Relaxed structures: SnSi3C2Ge2

In strained SnSi3C2Ge2, one Ge atom in 8 (2-fold site) was replaced by P, As or Sb. All runs used one cell of 32 atoms, in which the atoms and the lattice normal to the strained plane relaxed.

SnSi3C2Ge2 (Pmm2), under +3% of biaxial strain in the (001) plane (on the ordered crystal's own axes), relaxed in PBEsol (GPAW):
{"group": "Pmm2", "cell": {"a": 3.222, "b": 8.071, "c": 5.289}, "sites": [["C", "2g", 0, 0.2014, 0.2625], ["Ge", "1c", 0.5, 0, 0.7466], ["Ge", "1d", 0.5, 0.5, 0.643], ["Si", "1a", 0, 0, 0.0883], ["Si", "2h", 0.5, 0.2252, 0.447], ["Sn", "1b", 0, 0.5, 0.1032]]}

SnSi3C2Ge2 (Pmm2), under +3% of biaxial strain in the (001) plane (on the ordered crystal's own axes), relaxed in LDA (CP2K):
{"group": "Pmm2", "cell": {"a": 3.222, "b": 8.071, "c": 5.187}, "sites": [["C", "2g", 0, 0.1991, 0.2659], ["Ge", "1c", 0.5, 0, 0.7489], ["Ge", "1d", 0.5, 0.5, 0.6375], ["Si", "1a", 0, 0, 0.0878], ["Si", "2h", 0.5, 0.2241, 0.4488], ["Sn", "1b", 0, 0.5, 0.0965]]}

P substituting for Ge (2-fold site) in SnSi3C2Ge2 (Pmm2), under +3% of biaxial strain in the (001) plane (on the ordered crystal's own axes), 1 in 8, relaxed in PBEsol (GPAW):
{"group": "Fmm2", "cell": {"a": 12.886, "b": 16.142, "c": 10.516}, "sites": [["C", "16e", 0.1244, 0.1448, 0.7403], ["C", "16e", 0.1257, 0.1527, 0.245], ["Ge", "4a", 0, 0, 0.0666], ["Ge", "8b", 0.25, 0.25, 0.0008], ["Ge", "8c", 0, 0.25, 0.5006], ["Ge", "8d", 0.2263, 0, 0.0513], ["P", "4a", 0, 0, 0.555], ["Si", "8c", 0, 0.1329, 0.6459], ["Si", "8c", 0, 0.1397, 0.156], ["Si", "16e", 0.125, 0.246, 0.8293], ["Si", "16e", 0.2484, 0.136, 0.1499], ["Sn", "8d", 0.119, 0, 0.8225], ["Sn", "8d", 0.1256, 0, 0.3331]]}

P substituting for Ge (2-fold site) in SnSi3C2Ge2 (Pmm2), under +3% of biaxial strain in the (001) plane (on the ordered crystal's own axes), 1 in 8, relaxed in LDA (CP2K):
{"group": "Fmm2", "cell": {"a": 12.886, "b": 16.142, "c": 10.344}, "sites": [["C", "16e", 0.1246, 0.1408, 0.7365], ["C", "16e", 0.1263, 0.1583, 0.2429], ["Ge", "4a", 0, 0, 0.0983], ["Ge", "8b", 0.25, 0.25, 0.4982], ["Ge", "8c", 0, 0.2483, 0.9975], ["Ge", "8d", 0.2151, 0, 0.0542], ["P", "4a", 0, 0, 0.5409], ["Si", "8c", 0, 0.1319, 0.6398], ["Si", "8c", 0, 0.1434, 0.1593], ["Si", "16e", 0.1256, 0.2419, 0.8295], ["Si", "16e", 0.247, 0.1364, 0.1476], ["Sn", "8d", 0.1127, 0, 0.8314], ["Sn", "8d", 0.1307, 0, 0.337]]}

As substituting for Ge (2-fold site) in SnSi3C2Ge2 (Pmm2), under +3% of biaxial strain in the (001) plane (on the ordered crystal's own axes), 1 in 8, relaxed in PBEsol (GPAW):
{"group": "Fmm2", "cell": {"a": 12.886, "b": 16.142, "c": 10.603}, "sites": [["As", "4a", 0, 0, 0.5457], ["C", "16e", 0.1247, 0.1461, 0.7411], ["C", "16e", 0.1258, 0.1529, 0.2447], ["Ge", "4a", 0, 0, 0.0714], ["Ge", "8b", 0.25, 0.25, 0.0011], ["Ge", "8c", 0, 0.2488, 0], ["Ge", "8d", 0.2275, 0, 0.0534], ["Si", "8c", 0, 0.1369, 0.6482], ["Si", "8c", 0, 0.1402, 0.1566], ["Si", "16e", 0.1256, 0.2466, 0.8303], ["Si", "16e", 0.2489, 0.1369, 0.1504], ["Sn", "8d", 0.1193, 0, 0.8248], ["Sn", "8d", 0.1299, 0, 0.3242]]}

As substituting for Ge (2-fold site) in SnSi3C2Ge2 (Pmm2), under +3% of biaxial strain in the (001) plane (on the ordered crystal's own axes), 1 in 8, relaxed in LDA (CP2K):
{"group": "Fmm2", "cell": {"a": 12.886, "b": 16.142, "c": 10.386}, "sites": [["As", "4a", 0, 0, 0.5448], ["C", "16e", 0.1247, 0.1468, 0.7392], ["C", "16e", 0.1259, 0.1543, 0.2434], ["Ge", "4a", 0, 0, 0.0782], ["Ge", "8b", 0.25, 0.25, 0.0001], ["Ge", "8c", 0, 0.2479, 0.9987], ["Ge", "8d", 0.2259, 0, 0.0557], ["Si", "8c", 0, 0.138, 0.6465], ["Si", "8c", 0, 0.1405, 0.1569], ["Si", "16e", 0.1257, 0.2462, 0.8307], ["Si", "16e", 0.2487, 0.1373, 0.1495], ["Sn", "8d", 0.1178, 0, 0.827], ["Sn", "8d", 0.1316, 0, 0.328]]}

Sb substituting for Ge (2-fold site) in SnSi3C2Ge2 (Pmm2), under +3% of biaxial strain in the (001) plane (on the ordered crystal's own axes), 1 in 8, relaxed in PBEsol (GPAW):
{"group": "Fmm2", "cell": {"a": 12.886, "b": 16.142, "c": 10.737}, "sites": [["C", "16e", 0.1252, 0.1486, 0.7431], ["C", "16e", 0.1258, 0.1526, 0.244], ["Ge", "4a", 0, 0, 0.0699], ["Ge", "8b", 0.25, 0.25, 0.002], ["Ge", "8c", 0, 0.2466, 0.9997], ["Ge", "8d", 0.2322, 0, 0.055], ["Sb", "4a", 0, 0, 0.5397], ["Si", "8c", 0, 0.1395, 0.1564], ["Si", "8c", 0, 0.1436, 0.6524], ["Si", "16e", 0.1264, 0.2483, 0.8321], ["Si", "16e", 0.2497, 0.1382, 0.1514], ["Sn", "8d", 0.1211, 0, 0.8265], ["Sn", "8d", 0.1343, 0, 0.312]]}

Sb substituting for Ge (2-fold site) in SnSi3C2Ge2 (Pmm2), under +3% of biaxial strain in the (001) plane (on the ordered crystal's own axes), 1 in 8, relaxed in LDA (CP2K):
{"group": "Fmm2", "cell": {"a": 12.886, "b": 16.142, "c": 10.519}, "sites": [["C", "16e", 0.1251, 0.1498, 0.7411], ["C", "16e", 0.1258, 0.1536, 0.2428], ["Ge", "4a", 0, 0, 0.0747], ["Ge", "8b", 0.25, 0.25, 0.0006], ["Ge", "8c", 0, 0.2461, 0.9987], ["Ge", "8d", 0.2306, 0, 0.0582], ["Sb", "4a", 0, 0, 0.5385], ["Si", "8c", 0, 0.1397, 0.1564], ["Si", "8c", 0, 0.1443, 0.6509], ["Si", "16e", 0.1263, 0.2482, 0.8325], ["Si", "16e", 0.2497, 0.1388, 0.1505], ["Sn", "8d", 0.1202, 0, 0.8293], ["Sn", "8d", 0.1364, 0, 0.3152]]}
